Relaxed structures: Rb2MnF4

In Rb2MnF4, every Mn atom was replaced by Mg or Zn. Each began in the structure of Rb2MnF4, and the atoms and the lattice relaxed within its symmetry.

Rb2MgF4 (I4/mmm), relaxed in PBEsol (Quantum ESPRESSO):
{"group": "I4/mmm", "cell": {"a": 4.054, "c": 13.731}, "sites": [["F", "4c", 0, 0.5, 0], ["F", "4e", 0, 0, 0.1458], ["Mg", "2a", 0, 0, 0], ["Rb", "4e", 0, 0, 0.3518]]}

Rb2ZnF4 (I4/mmm), relaxed in PBEsol (Quantum ESPRESSO):
{"group": "I4/mmm", "cell": {"a": 4.135, "c": 13.566}, "sites": [["F", "4c", 0, 0.5, 0], ["F", "4e", 0, 0, 0.1482], ["Rb", "4e", 0, 0, 0.3545], ["Zn", "2a", 0, 0, 0]]}

Rb2MgF4 (I4/mmm), held on the lattice of Rb2MnF4, relaxed in PBEsol (Quantum ESPRESSO):
{"group": "I4/mmm", "cell": {"a": 4.213, "c": 13.727}, "sites": [["F", "4c", 0, 0.5, 0], ["F", "4e", 0, 0, 0.1442], ["Mg", "2a", 0, 0, 0], ["Rb", "4e", 0, 0, 0.3549]]}
